Relaxed structures: Y3RuGa3Ge2

Films of Y3RuGa3Ge2 with (10-10) faces were cut to different thicknesses. Each has the bulk's composition, and bare surfaces. Indices refer to the conventional cell of the ordered crystal (P-62m). The in-plane lattice was held at the bulk's, and all atoms relaxed.

The (10-10) surface of Y3RuGa3Ge2 (P-62m), 6.0 Å film, relaxed in r2SCAN (VASP):
9
Lattice="6.9698 0 0 0 4.2128 0 0 0 17.9432" pbc="T T F"
Y 4.903 0 6.582
Ge 6.884 2.106 6.893
Ga 2.668 2.106 7.641
Y 0.623 0 8.972
Ru 3.54 0 8.972
Ga 5.26 2.106 8.972
Ga 2.668 2.106 10.302
Ge 6.884 2.106 11.05
Y 4.903 0 11.361

The (10-10) surface of Y3RuGa3Ge2 (P-62m), 6.0 Å film, relaxed in PBEsol (GPAW):
9
Lattice="6.905 0 0 0 4.1809 0 0 0 17.9432" pbc="T T F"
Y 4.852 0 6.597
Ge 6.839 2.09 6.888
Ga 2.622 2.09 7.635
Y 0.61 0 8.972
Ru 3.531 0 8.972
Ga 5.209 2.09 8.972
Ga 2.622 2.09 10.308
Ge 6.839 2.09 11.055
Y 4.852 0 11.346

The (10-10) surface of Y3RuGa3Ge2 (P-62m), 11.9 Å film, relaxed in r2SCAN (VASP):
18
Lattice="6.9698 0 0 0 4.2128 0 0 0 23.9137" pbc="T T F"
Y 4.867 0 6.641
Ge 6.87 2.106 6.916
Ga 2.648 2.106 7.682
Y 0.619 0 8.84
Ru 3.513 0 9.033
Ga 5.157 2.106 8.974
Ga 2.719 2.106 10.348
Ge 0.009 2.106 10.965
Y 4.964 0 11.467
Y 1.479 0 12.447
Ge 3.494 2.106 12.949
Ga 6.204 2.106 13.566
Ru 0.028 0 14.881
Ga 1.672 2.106 14.94
Y 4.104 0 15.074
Ga 6.133 2.106 16.232
Ge 3.385 2.106 16.997
Y 1.382 0 17.273

The (10-10) surface of Y3RuGa3Ge2 (P-62m), 11.9 Å film, relaxed in PBEsol (GPAW):
18
Lattice="6.905 0 0 0 4.1809 0 0 0 23.9137" pbc="T T F"
Y 4.797 0 6.682
Ge 6.814 2.09 6.937
Ga 2.613 2.09 7.676
Y 0.61 0 8.868
Ga 5.116 2.09 8.994
Ru 3.491 0 9.08
Ga 2.684 2.09 10.372
Ge 0.017 2.09 10.966
Y 4.931 0 11.481
Y 1.478 0 12.432
Ge 3.47 2.09 12.948
Ga 6.137 2.09 13.542
Ru 0.038 0 14.834
Ga 1.663 2.09 14.92
Y 4.062 0 15.045
Ga 6.065 2.09 16.238
Ge 3.361 2.09 16.977
Y 1.345 0 17.231

The (10-10) surface of Y3RuGa3Ge2 (P-62m), 17.9 Å film, relaxed in r2SCAN (VASP):
27
Lattice="6.9698 0 0 0 4.2128 0 0 0 29.8843" pbc="T T F"
Y 4.861 0 6.592
Ge 6.861 2.106 6.868
Ga 2.64 2.106 7.636
Y 0.612 0 8.8
Ga 5.162 2.106 8.94
Ru 3.501 0 8.998
Ga 2.707 2.106 10.301
Ge 0.008 2.106 10.927
Y 4.955 0 11.416
Y 1.455 0 12.43
Ge 3.493 2.106 12.936
Ga 6.199 2.106 13.552
Ru 0.019 0 14.942
Y 4.105 0 14.942
Ga 1.576 2.106 14.942
Ga 6.199 2.106 16.332
Ge 3.493 2.106 16.948
Y 1.455 0 17.454
Y 4.955 0 18.468
Ge 0.008 2.106 18.958
Ga 2.707 2.106 19.583
Ru 3.501 0 20.886
Ga 5.162 2.106 20.945
Y 0.612 0 21.084
Ga 2.64 2.106 22.248
Ge 6.861 2.106 23.017
Y 4.861 0 23.292

The (10-10) surface of Y3RuGa3Ge2 (P-62m), 17.9 Å film, relaxed in PBEsol (GPAW):
27
Lattice="6.905 0 0 0 4.1809 0 0 0 29.8843" pbc="T T F"
Y 4.788 0 6.663
Ge 6.802 2.09 6.92
Ga 2.6 2.09 7.664
Y 0.597 0 8.866
Ga 5.118 2.09 8.986
Ru 3.48 0 9.07
Ga 2.665 2.09 10.353
Ge 0.013 2.09 10.957
Y 4.917 0 11.459
Y 1.452 0 12.45
Ge 3.467 2.09 12.953
Ga 6.141 2.09 13.553
Ru 0.024 0 14.942
Y 4.067 0 14.942
Ga 1.591 2.09 14.942
Ga 6.141 2.09 16.332
Ge 3.467 2.09 16.931
Y 1.452 0 17.434
Y 4.917 0 18.426
Ge 0.013 2.09 18.928
Ga 2.665 2.09 19.531
Ru 3.48 0 20.815
Ga 5.118 2.09 20.899
Y 0.597 0 21.018
Ga 2.6 2.09 22.221
Ge 6.802 2.09 22.964
Y 4.788 0 23.221
